Relaxed structures: InAl2P3

One point defect at a time was put into InAl2P3: Al vacancy (site 2 of 2); Al-on-P antisite (next to 1 Al and 3 In). The perfect cell has 24 atoms. Its lattice was held, and the atoms relaxed.

A neutral Al vacancy (site 2 of 2) in InAl2P3 (P3m1), 24-atom cell, spin-polarized, relaxed in PBEsol (Quantum ESPRESSO) (doubtful):
{"group": "P3m1", "cell": {"a": 7.918, "c": 9.711}, "sites": [["Al", "1c", "2/3", "1/3", 0.6578], ["Al", "3d", 0.163, 0.326, 0.6541], ["Al", "3d", 0.5004, 0.0008, 0.3394], ["In", "1b", "1/3", "2/3", 0.9993], ["In", "3d", 0.3327, 0.1664, 0.0101], ["P", "1a", 0, 0, 0.5684], ["P", "1b", "1/3", "2/3", 0.2625], ["P", "1c", "2/3", "1/3", 0.9026], ["P", "3d", 0.0013, 0.5006, 0.5846], ["P", "3d", 0.1645, 0.329, 0.9], ["P", "3d", 0.3307, 0.1653, 0.2686]]}

A neutral Al-on-P antisite (next to 1 Al and 3 In) in InAl2P3 (P3m1), 24-atom cell, spin-polarized, relaxed in PBEsol (Quantum ESPRESSO):
{"group": "P3m1", "cell": {"a": 7.918, "c": 9.711}, "sites": [["Al", "1b", "1/3", "2/3", 0.6293], ["Al", "1b", "1/3", "2/3", 0.8806], ["Al", "1c", "2/3", "1/3", 0.3476], ["Al", "3d", 0.1632, 0.3264, 0.3372], ["Al", "3d", 0.3344, 0.1672, 0.6611], ["In", "1a", 0, 0, 0.9937], ["In", "3d", 0.0017, 0.5008, 0.0149], ["P", "1a", 0, 0, 0.2527], ["P", "1c", "2/3", "1/3", 0.5889], ["P", "3d", 0.1626, 0.3252, 0.5788], ["P", "3d", 0.3387, 0.1694, 0.9039], ["P", "3d", 0.5011, 0.0023, 0.2731]]}
